Relaxed structures: InSnBi

In InSnBi, a fraction x of the Bi atoms was replaced by Sb. Every composition used one cell of 12 atoms with 4 of these sites, and the atoms and the lattice relaxed.

InSnBi (F-43m), relaxed in LDA (VASP):
{"group": "F-43m", "cell": {"a": 7.265}, "sites": [["Bi", "4b", 0, 0, 0.5], ["In", "4a", 0, 0, 0], ["Sn", "4d", 0.25, 0.25, 0.75]]}

InSnBi (F-43m), relaxed in SOGGA (VASP):
{"group": "F-43m", "cell": {"a": 7.274}, "sites": [["Bi", "4b", 0, 0, 0.5], ["In", "4a", 0, 0, 0], ["Sn", "4d", 0.25, 0.25, 0.75]]}

InSnBi (F-43m), relaxed in r2SCAN+rVV10+SOC (our DFT code):
{"group": "F-43m", "cell": {"a": 7.366}, "sites": [["Bi", "4b", 0, 0, 0.5], ["In", "4a", 0, 0, 0], ["Sn", "4d", 0.25, 0.25, 0.75]]}

In4Sn4Bi3Sb (P-43m), relaxed in LDA (VASP):
{"group": "P-43m", "cell": {"a": 7.236}, "sites": [["Bi", "3d", 0, 0, 0.5], ["In", "1a", 0, 0, 0], ["In", "3c", 0, 0.5, 0.5], ["Sb", "1b", 0.5, 0.5, 0.5], ["Sn", "4e", 0.2553, 0.2553, 0.7447]]}

In4Sn4Bi3Sb (P-43m), relaxed in r2SCAN+rVV10+SOC (our DFT code):
{"group": "P-43m", "cell": {"a": 7.336}, "sites": [["Bi", "3d", 0, 0, 0.5], ["In", "1a", 0, 0, 0], ["In", "3c", 0, 0.5, 0.5], ["Sb", "1b", 0.5, 0.5, 0.5], ["Sn", "4e", 0.2571, 0.2571, 0.7429]]}

In4Sn4Bi3Sb (P-43m), relaxed in HSE06 (our DFT code):
{"group": "P-43m", "cell": {"a": 7.376}, "sites": [["Bi", "3d", 0, 0, 0.5], ["In", "1a", 0, 0, 0], ["In", "3c", 0, 0.5, 0.5], ["Sb", "1b", 0.5, 0.5, 0.5], ["Sn", "4e", 0.2552, 0.2552, 0.7448]]}

In2Sn2BiSb (P-4m2), relaxed in r2SCAN (our DFT code):
{"group": "P-4m2", "cell": {"a": 5.318, "c": 6.995}, "sites": [["Bi", "1b", 0.5, 0.5, 0], ["In", "1a", 0, 0, 0], ["In", "1c", 0.5, 0.5, 0.5], ["Sb", "1d", 0, 0, 0.5], ["Sn", "2g", 0, 0.5, 0.2618]]}

In2Sn2BiSb (P-4m2), relaxed in PBEsol (our DFT code):
{"group": "P-4m2", "cell": {"a": 5.224, "c": 7.024}, "sites": [["Bi", "1b", 0.5, 0.5, 0], ["In", "1a", 0, 0, 0], ["In", "1c", 0.5, 0.5, 0.5], ["Sb", "1d", 0, 0, 0.5], ["Sn", "2g", 0, 0.5, 0.2602]]}

In2Sn2BiSb (P-4m2), relaxed in LDA (VASP):
{"group": "P-4m2", "cell": {"a": 5.227, "c": 6.847}, "sites": [["Bi", "1b", 0.5, 0.5, 0], ["In", "1a", 0, 0, 0], ["In", "1c", 0.5, 0.5, 0.5], ["Sb", "1d", 0, 0, 0.5], ["Sn", "2g", 0, 0.5, 0.261]]}

In2Sn2BiSb (P-4m2), relaxed in SOGGA (VASP):
{"group": "P-4m2", "cell": {"a": 5.203, "c": 6.939}, "sites": [["Bi", "1b", 0.5, 0.5, 0], ["In", "1a", 0, 0, 0], ["In", "1c", 0.5, 0.5, 0.5], ["Sb", "1d", 0, 0, 0.5], ["Sn", "2g", 0, 0.5, 0.2608]]}

In2Sn2BiSb (P-4m2), relaxed in r2SCAN+rVV10+SOC (our DFT code):
{"group": "P-4m2", "cell": {"a": 5.305, "c": 6.9}, "sites": [["Bi", "1b", 0.5, 0.5, 0], ["In", "1a", 0, 0, 0], ["In", "1c", 0.5, 0.5, 0.5], ["Sb", "1d", 0, 0, 0.5], ["Sn", "2g", 0, 0.5, 0.2651]]}

In2Sn2BiSb (P-4m2), relaxed in HSE06 (our DFT code):
{"group": "P-4m2", "cell": {"a": 5.278, "c": 7.119}, "sites": [["Bi", "1b", 0.5, 0.5, 0], ["In", "1a", 0, 0, 0], ["In", "1c", 0.5, 0.5, 0.5], ["Sb", "1d", 0, 0, 0.5], ["Sn", "2g", 0, 0.5, 0.2606]]}

In4Sn4BiSb3 (P-43m), unstable to distortion according to a learned potential, relaxed in LDA (VASP):
{"group": "P-43m", "cell": {"a": 7.179}, "sites": [["Bi", "1b", 0.5, 0.5, 0.5], ["In", "1a", 0, 0, 0], ["In", "3c", 0, 0.5, 0.5], ["Sb", "3d", 0, 0, 0.5], ["Sn", "4e", 0.2451, 0.2451, 0.7549]]}

In4Sn4BiSb3 (P-43m), unstable to distortion according to a learned potential, relaxed in r2SCAN+rVV10+SOC (our DFT code):
{"group": "P-43m", "cell": {"a": 7.275}, "sites": [["Bi", "1b", 0.5, 0.5, 0.5], ["In", "1a", 0, 0, 0], ["In", "3c", 0, 0.5, 0.5], ["Sb", "3d", 0, 0, 0.5], ["Sn", "4e", 0.2433, 0.2433, 0.7567]]}

In4Sn4BiSb3 (P-43m), unstable to distortion according to a learned potential, relaxed in HSE06 (our DFT code):
{"group": "P-43m", "cell": {"a": 7.32}, "sites": [["Bi", "1b", 0.5, 0.5, 0.5], ["In", "1a", 0, 0, 0], ["In", "3c", 0, 0.5, 0.5], ["Sb", "3d", 0, 0, 0.5], ["Sn", "4e", 0.2449, 0.2449, 0.7551]]}

InSnSb (F-43m), relaxed in LDA (VASP):
{"group": "F-43m", "cell": {"a": 7.152}, "sites": [["In", "4a", 0, 0, 0], ["Sb", "4b", 0, 0, 0.5], ["Sn", "4d", 0.25, 0.25, 0.75]]}

InSnSb (F-43m), relaxed in SOGGA (VASP):
{"group": "F-43m", "cell": {"a": 7.154}, "sites": [["In", "4a", 0, 0, 0], ["Sb", "4b", 0, 0, 0.5], ["Sn", "4d", 0.25, 0.25, 0.75]]}

InSnSb (F-43m), relaxed in r2SCAN+rVV10+SOC (our DFT code):
{"group": "F-43m", "cell": {"a": 7.239}, "sites": [["In", "4a", 0, 0, 0], ["Sb", "4b", 0, 0, 0.5], ["Sn", "4d", 0.25, 0.25, 0.75]]}
